Computed properties of Hf3Mo2WN6 (P-62m)

This crystal was modelled from HfWN2 (P-6m2; itself made from NbN by substitution) by replacing 66.7% of the W by Mo in an ordered pattern.

The geometry is from r2SCAN (VASP, 520 eV cutoff) under symmetry constraints. Values from PBEsol (Quantum ESPRESSO) and the machine-learned potential MACE-MPA-0 follow a separate relaxation.

Computing times, on virtual CPUs of a shared server
Method | k-points | One run
r2SCAN (VASP) | 8×8×6 | not given
PBEsol (Quantum ESPRESSO) | 8×8×6 | 2.6 min on 8 CPUs
MACE-MPA-0 | n/a | under 1 s on 1 CPU
One run is the wall time to compute the 12-atom cell from scratch, at fixed geometry with those k-points, plus any analysis of its bands, orbitals and charges, which differs between methods.

The density of states is a broadened average over interpolated bands, and can be 20% or more from the value at the Fermi level itself.

data_Hf3Mo2WN6
_symmetry_space_group_name_H-M 'P-62m'
_symmetry_Int_Tables_number 189
_cell_length_a 5.144
_cell_length_b 5.144
_cell_length_c 5.639
_cell_angle_alpha 90
_cell_angle_beta 90
_cell_angle_gamma 120
loop_
_atom_site_label
_atom_site_fract_x
_atom_site_fract_y
_atom_site_fract_z
N1 0 0.3273 0.2676
Hf1 0 0.6628 0
Mo1 0.3333 0.6667 0.5
W1 0 0 0.5

At 0 K, MACE-MPA-0 finds it unstable, with imaginary vibration at the zone centre (down to 114i cm⁻¹).

Formation energy (eV/atom): r2SCAN gives −0.997, PBEsol gives −1.031, MACE-MPA-0 gives −0.900
Volume per atom (Å³): r2SCAN gives 10.77, PBEsol gives 10.58, MACE-MPA-0 gives 10.79
Density of states within 0.4 eV of E_F (states/eV per atom): r2SCAN gives 0.44, PBEsol gives 0.49

It has no band gap in r2SCAN, and the states at the Fermi level are mainly Hf d and Mo d.